Relaxed structures: CdHgTe2

The amount of Al in CdHgTe2 was varied, by putting it in place of one Hg atom in cells of 36 and 16 atoms. In each cell the atoms and the lattice relaxed.

Al substituting for Hg in CdHgTe2 (P3m1), 11.1% Al, relaxed in PBE (GPAW):
{"group": "R3m", "cell": {"a": 14.087, "c": 22.799}, "sites": [["Al", "3a", 0, 0, 0.7227], ["Cd", "9b", 0.2177, 0.1088, 0.8879], ["Cd", "9b", 0.2215, 0.4429, 0.2244], ["Cd", "9b", 0.2216, 0.1108, 0.2237], ["Hg", "3a", 0, 0, 0.0592], ["Hg", "3a", 0, 0, 0.3903], ["Hg", "18c", 0.0022, 0.3353, 0.7218], ["Te", "3a", 0, 0, 0.2639], ["Te", "3a", 0, 0, 0.604], ["Te", "3a", 0, 0, 0.9317], ["Te", "9b", 0.2086, 0.1043, 0.7601], ["Te", "9b", 0.222, 0.111, 0.4315], ["Te", "9b", 0.2221, 0.4442, 0.7646], ["Te", "18c", 0.0022, 0.3347, 0.5951]]}

Al substituting for Hg in CdHgTe2 (P3m1), 25% Al, relaxed in PBE (GPAW):
16
Lattice="-4.6868 -0.0209 -7.5732 4.6868 -0.0209 -7.5732 4.6868 -8.1697 -0.0217" pbc="T T T"
Te 4.816 -5.551 -12.277
Te 2.343 -1.224 -12.181
Hg 2.343 -6.914 -11.441
Hg -0.038 -2.748 -11.352
Te 7.03 -6.801 -8.68
Te 2.343 -6.849 -8.552
Te -0.044 -2.75 -8.449
Te 4.731 -2.75 -8.449
Cd 2.343 -1.388 -7.688
Cd 0.046 -5.475 -7.608
Cd 4.64 -5.475 -7.608
Cd -2.343 -1.333 -7.49
Te 2.343 -1.384 -4.824
Te 4.558 -5.53 -4.703
Al 2.343 -6.812 -3.839
Hg 0.038 -2.727 -3.778
